Computed properties of KYIn2I3Cl3 (P1)

This crystal was modelled from KYIn2Cl6 (R3) by replacing 50% of the Cl by I in an ordered pattern.

Structure relaxed by HSE06 in our DFT code. Relaxed separately: r2SCAN (our DFT code) and the machine-learned potential PET-OMAD-S.

Computing times, on virtual CPUs of a shared AMD EPYC server
Method | k-points | One run
HSE06 (our DFT code) | 2×2×2 | 1.7 min on 1 CPU
r2SCAN (our DFT code) | 4×4×4 | 3 min on 1 CPU
r2SCAN+rVV10 (our DFT code) | 4×4×4 | 72 s on 2 CPUs
r2SCANh (VASP) | 2×2×2 | not given
PET-OMAD-S | n/a | under 1 s on 1 CPU
One run is the wall time to compute the 10-atom cell from scratch, at fixed geometry with those k-points, plus any analysis of its bands, orbitals and charges, which differs between methods. Semilocal runs correct the energies, forces and stresses of HSE06 (our DFT code) and r2SCANh (VASP) for a coarse k-mesh, and a single run's time leaves them out.

An atom moved by 1.1 Å as the cell relaxed, so its bonds may not be those that it was built with. The cell's proportions changed by 34% as it relaxed. Spin-orbit coupling is left out of the properties listed below, though the crystal holds I. The formation energy's elemental references include the I2 molecule. The HSE06 k-mesh is coarse, which can put its gap about 0.05 eV off.

The crystal is triclinic (P1). Its primitive cell in POSCAR format:
KYIn2I3Cl3
1.0
3.9426 2.7284 6.3633
-4.9005 2.5698 6.9949
-0.6167 -4.3593 6.3589
I Cl K Y In
3 3 1 1 2
Direct
0.1925 0.3413 0.7687
0.7874 0.1686 0.3993
0.3206 0.8485 0.5889
0.3628 0.6662 0.1805
0.6505 0.3538 0.8281
0.8143 0.6507 0.24
0.9798 0.9824 0.0121
0.5289 0.5081 0.488
0.6966 0.6866 0.7975
0.1891 0.3163 0.2193

Property | HSE06 | r2SCAN | PET-OMAD-S
Band gap (eV) | 3.86 | 3.26 | n/a
Formation energy (eV/atom) | −1.527 | −1.624 | −1.407
Volume per atom (Å³) | 40.39 | 38.82 | 36.39
Bulk modulus (GPa) | n/a | n/a | 13
Shear modulus (GPa) | n/a | n/a | 3
Debye temperature from elasticity (K) | n/a | n/a | 95

In HSE06 the gap is direct.

At 0 K, HSE06 finds no imaginary vibration at the zone centre, though PET-OMAD-S finds a vibration that is very soft or unstable.